Relaxed structures: RhSbS

The amount of Cl in RhSbS was varied, by putting it in place of one S atom in cells of 24 and 12 atoms. In each cell the atoms and the lattice relaxed.

RhSbS (P213), relaxed in LDA (Quantum ESPRESSO):
{"group": "P2_13", "cell": {"a": 5.97}, "sites": [["Rh", "4a", 0.2346, 0.7346, 0.7654], ["S", "4a", 0.1316, 0.3684, 0.6316], ["Sb", "4a", 0.127, 0.873, 0.373]]}

RhSbS (P213), relaxed in revTPSS (VASP):
{"group": "P2_13", "cell": {"a": 6.03}, "sites": [["Rh", "4a", 0.2372, 0.7372, 0.7628], ["S", "4a", 0.1315, 0.3685, 0.6315], ["Sb", "4a", 0.1272, 0.8728, 0.3728]]}

RhSbS (P213), relaxed in BLYP (SIESTA):
{"group": "P2_13", "cell": {"a": 6.272}, "sites": [["Rh", "4a", 0.2388, 0.7388, 0.7612], ["S", "4a", 0.1326, 0.3674, 0.6326], ["Sb", "4a", 0.1288, 0.8712, 0.3712]]}

Cl substituting for S in RhSbS (P213), 12.5% Cl, relaxed in r2SCAN (VASP):
{"group": "R3", "cell": {"a": 8.647, "c": 20.97}, "sites": [["Cl", "3a", 0, 0, 0.5679], ["Rh", "3a", 0, 0, 0.37], ["Rh", "3a", 0, 0, 0.8694], ["Rh", "9b", 0.003, 0.5137, 0.8762], ["Rh", "9b", 0.1591, 0.8198, 0.7096], ["S", "3a", 0, 0, 0.0639], ["S", "9b", 0.0895, 0.6782, 0.478], ["S", "9b", 0.0904, 0.6774, 0.9779], ["Sb", "3a", 0, 0, 0.1841], ["Sb", "3a", 0, 0, 0.6926], ["Sb", "9b", 0.0044, 0.2527, 0.4381], ["Sb", "9b", 0.0076, 0.254, 0.9376]]}

Cl substituting for S in RhSbS (P213), 12.5% Cl, relaxed in PBEsol (GPAW):
{"group": "R3", "cell": {"a": 8.573, "c": 20.77}, "sites": [["Cl", "3a", 0, 0, 0.5675], ["Rh", "3a", 0, 0, 0.3685], ["Rh", "3a", 0, 0, 0.8675], ["Rh", "9b", 0.0003, 0.5153, 0.8768], ["Rh", "9b", 0.1571, 0.8154, 0.7101], ["S", "3a", 0, 0, 0.0636], ["S", "9b", 0.089, 0.6778, 0.478], ["S", "9b", 0.0902, 0.677, 0.9781], ["Sb", "3a", 0, 0, 0.185], ["Sb", "3a", 0, 0, 0.6938], ["Sb", "9b", 0.0022, 0.2517, 0.4378], ["Sb", "9b", 0.0052, 0.2527, 0.9372]]}

Cl substituting for S in RhSbS (P213), 12.5% Cl, relaxed in LDA (Quantum ESPRESSO):
{"group": "R3", "cell": {"a": 8.504, "c": 20.61}, "sites": [["Cl", "3a", 0, 0, 0.5669], ["Rh", "3a", 0, 0, 0.3678], ["Rh", "3a", 0, 0, 0.8668], ["Rh", "9b", 0.1508, 0.816, 0.2105], ["Rh", "9b", 0.156, 0.8133, 0.7104], ["S", "3a", 0, 0, 0.0635], ["S", "9b", 0.0887, 0.6772, 0.4781], ["S", "9b", 0.0901, 0.6768, 0.9782], ["Sb", "3a", 0, 0, 0.1856], ["Sb", "3a", 0, 0, 0.6939], ["Sb", "9b", 0.0012, 0.2512, 0.4376], ["Sb", "9b", 0.0037, 0.252, 0.9371]]}

Cl substituting for S in RhSbS (P213), 12.5% Cl, relaxed in revTPSS (VASP):
{"group": "R3", "cell": {"a": 8.595, "c": 20.82}, "sites": [["Cl", "3a", 0, 0, 0.5673], ["Rh", "3a", 0, 0, 0.3691], ["Rh", "3a", 0, 0, 0.868], ["Rh", "9b", 0.0008, 0.5142, 0.8766], ["Rh", "9b", 0.158, 0.8169, 0.7099], ["S", "3a", 0, 0, 0.0634], ["S", "9b", 0.0887, 0.6773, 0.4781], ["S", "9b", 0.0898, 0.6763, 0.9782], ["Sb", "3a", 0, 0, 0.1853], ["Sb", "3a", 0, 0, 0.6947], ["Sb", "9b", 0.0013, 0.2513, 0.4376], ["Sb", "9b", 0.0047, 0.2523, 0.937]]}

Cl substituting for S in RhSbS (P213), 12.5% Cl, relaxed in HSE06 (VASP):
{"group": "R3", "cell": {"a": 8.583, "c": 20.787}, "sites": [["Cl", "3a", 0, 0, 0.5674], ["Rh", "3a", 0, 0, 0.3693], ["Rh", "3a", 0, 0, 0.8686], ["Rh", "9b", 0.0017, 0.5144, 0.8767], ["Rh", "9b", 0.1582, 0.8174, 0.7099], ["S", "3a", 0, 0, 0.0641], ["S", "9b", 0.09, 0.6791, 0.4779], ["S", "9b", 0.091, 0.6783, 0.9779], ["Sb", "3a", 0, 0, 0.1843], ["Sb", "3a", 0, 0, 0.6926], ["Sb", "9b", 0.0041, 0.2528, 0.438], ["Sb", "9b", 0.0071, 0.2536, 0.9375]]}

Cl substituting for S in RhSbS (P213), 12.5% Cl, relaxed in BLYP (SIESTA):
{"group": "R3", "cell": {"a": 8.945, "c": 21.709}, "sites": [["Cl", "3a", 0, 0, 0.567], ["Rh", "3a", 0, 0, 0.3697], ["Rh", "3a", 0, 0, 0.8695], ["Rh", "9b", 0.0041, 0.5145, 0.8761], ["Rh", "9b", 0.159, 0.82, 0.7098], ["S", "3a", 0, 0, 0.0639], ["S", "9b", 0.0893, 0.6779, 0.4781], ["S", "9b", 0.0905, 0.6772, 0.9778], ["Sb", "3a", 0, 0, 0.184], ["Sb", "3a", 0, 0, 0.6932], ["Sb", "9b", 0.0038, 0.2522, 0.4381], ["Sb", "9b", 0.0073, 0.2541, 0.9376]]}

Cl substituting for S in RhSbS (P213), 25% Cl, relaxed in r2SCAN (VASP):
{"group": "R3", "cell": {"a": 8.723, "c": 10.444}, "sites": [["Cl", "3a", 0, 0, 0.8718], ["Rh", "3a", 0, 0, 0.2597], ["Rh", "9b", 0.0046, 0.4902, 0.2482], ["S", "9b", 0.0918, 0.4123, 0.0436], ["Sb", "3a", 0, 0, 0.6181], ["Sb", "9b", 0.006, 0.7517, 0.125]]}

Cl substituting for S in RhSbS (P213), 25% Cl, relaxed in PBEsol (GPAW):
{"group": "R3", "cell": {"a": 8.646, "c": 10.336}, "sites": [["Cl", "3a", 0, 0, 0.8723], ["Rh", "3a", 0, 0, 0.2633], ["Rh", "9b", 0.0013, 0.4854, 0.2471], ["S", "9b", 0.0914, 0.4122, 0.0434], ["Sb", "3a", 0, 0, 0.6152], ["Sb", "9b", 0.0035, 0.7506, 0.1259]]}

Cl substituting for S in RhSbS (P213), 25% Cl, relaxed in LDA (Quantum ESPRESSO):
{"group": "R3", "cell": {"a": 8.572, "c": 10.256}, "sites": [["Cl", "3a", 0, 0, 0.873], ["Rh", "3a", 0, 0, 0.265], ["Rh", "9b", 0.1498, 0.3336, 0.5797], ["S", "9b", 0.0911, 0.4122, 0.0432], ["Sb", "3a", 0, 0, 0.6149], ["Sb", "9b", 0.0021, 0.7499, 0.1261]]}

Cl substituting for S in RhSbS (P213), 25% Cl, relaxed in revTPSS (VASP):
{"group": "R3", "cell": {"a": 8.671, "c": 10.358}, "sites": [["Cl", "3a", 0, 0, 0.8725], ["Rh", "3a", 0, 0, 0.2626], ["Rh", "9b", 0.0016, 0.4869, 0.2475], ["S", "9b", 0.091, 0.4121, 0.0434], ["Sb", "3a", 0, 0, 0.6131], ["Sb", "9b", 0.0028, 0.7503, 0.1264]]}

Cl substituting for S in RhSbS (P213), 25% Cl, relaxed in HSE06 (VASP):
{"group": "R3", "cell": {"a": 8.656, "c": 10.353}, "sites": [["Cl", "3a", 0, 0, 0.8712], ["Rh", "3a", 0, 0, 0.2616], ["Rh", "9b", 0.0027, 0.4879, 0.2476], ["S", "9b", 0.0922, 0.412, 0.0439], ["Sb", "3a", 0, 0, 0.6171], ["Sb", "9b", 0.0058, 0.7517, 0.1252]]}

Cl substituting for S in RhSbS (P213), 25% Cl, relaxed in BLYP (SIESTA):
{"group": "R3", "cell": {"a": 9.028, "c": 10.821}, "sites": [["Cl", "3a", 0, 0, 0.8741], ["Rh", "3a", 0, 0, 0.2595], ["Rh", "9b", 0.0062, 0.4911, 0.2479], ["S", "9b", 0.0917, 0.4125, 0.0435], ["Sb", "3a", 0, 0, 0.6179], ["Sb", "9b", 0.0056, 0.7514, 0.1247]]}
